Relaxed structures: Cd2SSe

Films of Cd2SSe with (11-20) faces were cut to different thicknesses. Each has the bulk's composition, and bare surfaces. The in-plane lattice was held at the bulk's, and all atoms relaxed.

The (11-20) surface of Cd2SSe (P3m1), 4.3 Å film, relaxed in PBE (VASP):
8
Lattice="7.0079 0 0 0 7.4317 0 0 0 15.1454" pbc="T T F"
Se 2.516 6.181 6.208
S 6.007 3.735 6.436
Cd 3.656 4.058 7.225
Cd 0.113 5.844 7.178
Cd 3.656 0.342 7.92
Cd 0.113 2.128 7.967
S 6.007 0.019 8.71
Se 2.516 2.465 8.938

The (11-20) surface of Cd2SSe (P3m1), 6.4 Å film, relaxed in PBE (VASP):
12
Lattice="7.0079 0 0 0 7.4317 0 0 0 17.2908" pbc="T T F"
Se 2.6 6.39 6.279
S 6.093 3.592 6.446
Cd 3.706 4.116 6.868
Cd 0.159 5.784 6.921
Cd 6.774 2.442 8.645
Se 2.524 2.514 8.645
Cd 3.415 7.38 8.645
S 6.055 7.354 8.645
Cd 3.706 4.116 10.423
Cd 0.159 5.784 10.37
S 6.093 3.592 10.844
Se 2.6 6.39 11.012

The (11-20) surface of Cd2SSe (P3m1), 8.6 Å film, relaxed in PBE (VASP):
16
Lattice="7.0079 0 0 0 7.4317 0 0 0 19.4362" pbc="T T F"
Se 2.603 6.327 6.196
S 6.106 3.648 6.462
Cd 3.727 4.123 6.989
Cd 0.203 5.805 7.043
Cd 3.478 7.413 8.45
Cd 6.842 2.437 8.557
Se 2.557 2.496 8.715
S 6.074 7.387 8.684
Se 2.557 6.212 10.722
S 6.074 3.672 10.752
Cd 6.842 6.152 10.879
Cd 3.478 3.698 10.986
Cd 3.727 0.407 12.447
Cd 0.203 2.089 12.393
S 6.106 7.364 12.974
Se 2.603 2.611 13.24
